Tetragonal Fe5Al4Ge from first principles

Fe5Al4Ge was built from Co5Al4Si (P4/mmm) by replacing Si by Ge, then replacing Co by Fe.

How was it computed?
We optimised the atoms and lattice with plane-wave PBEsol, keeping the symmetry. For comparison we relaxed it with the machine-learned potential MACE-MPA-0 and r2SCAN.

Computing times, on virtual CPUs of a shared Intel Xeon server
Method | k-points | One run
PBEsol | 10×10×2 | 65 s on 1 CPU
r2SCAN | 10×10×2 | 2.2 min on 1 CPU
HSE06 | 10×10×2 | 3.5 min on 8 CPUs
MACE-MPA-0 | n/a | under 1 s on 1 CPU
PBEsol+DMFT (w2dynamics) | 12×12×2 | not given
One run is the wall time to compute the 10-atom cell from scratch, at fixed geometry with those k-points, plus any analysis of its bands, orbitals and charges, which differs between methods. DMFT's k-points and times are for primitive cells, which can have fewer atoms, and one run covers its bands and all the iterations of its loop.

The density of states is a broadened average over interpolated bands, and can be 20% or more from the value at the Fermi level itself. The spins were started parallel, and another order may lie lower.

What does the calculation predict?
Property | PBEsol | MACE-MPA-0 | r2SCAN
Formation energy (eV/atom) | −0.325 | −0.272 | n/a
Spin moment per atom (μB) | 0.25 | n/a | 0.37
Volume per atom (Å³) | 11.48 | 11.67 | n/a
Bulk modulus (GPa) | 196 | 149 | n/a
Density of states at E_F (states/eV per atom) | 0.99 | n/a | 0.55
Shear modulus (GPa) | 113 | 94 | n/a
Debye temperature from elasticity (K) | 604 | 552 | n/a
Highest phonon at Γ (cm⁻¹) | 356 | 300 | n/a

It has no band gap in PBEsol, and the states at the Fermi level are mainly Fe d. Dynamical mean-field theory (PBEsol+DMFT in w2dynamics; U = 6.6 eV and J = 0.82 eV on Fe d) describes the paramagnet at 600 K. Such results depend on U and J. The paramagnet is a Fermi liquid. It has a mass enhancement of 1.6 and no large unscreened d moment.

What is known of its stability?
At 0 K, PBEsol finds no imaginary vibration at the zone centre.

Where are the atoms?
The crystal is tetragonal (P4/mmm). Its primitive cell in extended XYZ format, in Å:
10
Lattice="2.8461 0 0 0 2.8461 0 0 0 14.1779" pbc="T T T"
Al 1.423 1.423 1.422
Al 1.423 1.423 12.756
Al 1.423 1.423 4.256
Al 1.423 1.423 9.922
Ge 1.423 1.423 7.089
Fe 0 0 0
Fe 0 0 2.841
Fe 0 0 11.337
Fe 0 0 5.738
Fe 0 0 8.44